Relaxed structures: Cs2KScCl6

Films of Cs2KScCl6 with (110) faces were cut to different thicknesses. Each has the bulk's composition, and bare surfaces. Indices refer to the conventional cell of the ordered crystal (Fm-3m). The in-plane lattice was held at the bulk's, and all atoms relaxed.

Cs2KScCl6 (Fm-3m), relaxed in PBE (VASP):
{"group": "Fm-3m", "cell": {"a": 11.069}, "sites": [["Cl", "24e", 0, 0, 0.2262], ["Cs", "8c", 0.25, 0.25, 0.25], ["K", "4b", 0, 0, 0.5], ["Sc", "4a", 0, 0, 0]]}

The (110) surface of Cs2KScCl6 (Fm-3m), 7.8 Å film, relaxed in PBE (VASP):
20
Lattice="7.8266 0 0 0 11.0685 0 0 0 20.4542" pbc="T T F"
Cl 2.044 5.534 6.864
Cl 5.782 5.534 6.864
K 3.913 0 7.992
Cl 3.913 2.995 8.439
Sc 3.913 5.534 8.408
Cl 3.913 8.073 8.439
Cs 0 3.193 8.593
Cs 0 7.876 8.593
Cl 1.704 0 10.053
Cl 6.123 0 10.053
Cl 2.209 5.534 10.402
Cl 5.617 5.534 10.402
Cs 3.913 2.342 11.862
Cs 3.913 8.727 11.862
Sc 0 0 12.046
Cl 0 2.539 12.015
Cl 0 8.53 12.015
K 0 5.534 12.462
Cl 1.869 0 13.59
Cl 5.958 0 13.59

The (110) surface of Cs2KScCl6 (Fm-3m), 11.7 Å film, relaxed in PBE (VASP):
30
Lattice="7.8266 0 0 0 11.0685 0 0 0 24.3675" pbc="T T F"
Cl 2.046 5.534 6.635
Cl 5.781 5.534 6.635
Sc 3.913 5.534 8.178
K 3.913 0 8.283
Cl 3.913 2.994 8.343
Cl 3.913 8.074 8.343
Cs 0 3.235 8.477
Cs 0 7.834 8.477
Cl 2.183 5.534 10.125
Cl 5.643 5.534 10.125
Cl 1.751 0 10.379
Cl 6.076 0 10.379
Sc 0 0 12.184
Cl 0 2.503 12.184
Cs 3.913 2.874 12.184
K 0 5.534 12.184
Cs 3.913 8.194 12.184
Cl 0 8.566 12.184
Cl 1.751 0 13.988
Cl 6.076 0 13.988
Cl 2.183 5.534 14.242
Cl 5.643 5.534 14.242
Cs 0 3.235 15.89
Cs 0 7.834 15.89
Cl 3.913 2.994 16.025
Cl 3.913 8.074 16.025
K 3.913 0 16.084
Sc 3.913 5.534 16.19
Cl 2.046 5.534 17.733
Cl 5.781 5.534 17.733

The (110) surface of Cs2KScCl6 (Fm-3m), 15.7 Å film, relaxed in PBE (VASP):
40
Lattice="7.8266 0 0 0 11.0685 0 0 0 28.2808" pbc="T T F"
Cl 2.054 5.534 6.741
Cl 5.773 5.534 6.741
K 3.913 0 8.098
Sc 3.913 5.534 8.294
Cl 3.913 2.996 8.434
Cl 3.913 8.072 8.434
Cs 0 3.226 8.543
Cs 0 7.842 8.543
Cl 1.724 0 10.156
Cl 6.102 0 10.156
Cl 2.184 5.534 10.252
Cl 5.643 5.534 10.252
Sc 0 0 11.992
Cl 0 2.504 12.062
Cs 3.913 2.789 12.086
Cs 3.913 8.279 12.086
Cl 0 8.564 12.062
K 0 5.534 12.383
Cl 1.803 0 13.721
Cl 6.023 0 13.721
Cl 2.11 5.534 14.56
Cl 5.717 5.534 14.56
K 3.913 0 15.898
Cs 0 2.745 16.195
Cl 3.913 3.03 16.218
Cl 3.913 8.039 16.218
Cs 0 8.324 16.195
Sc 3.913 5.534 16.289
Cl 1.729 0 18.029
Cl 6.097 0 18.029
Cl 2.189 5.534 18.125
Cl 5.638 5.534 18.125
Cs 3.913 2.308 19.737
Cs 3.913 8.76 19.737
Cl 0 2.538 19.847
Cl 0 8.53 19.847
Sc 0 0 19.987
K 0 5.534 20.183
Cl 1.86 0 21.54
Cl 5.967 0 21.54
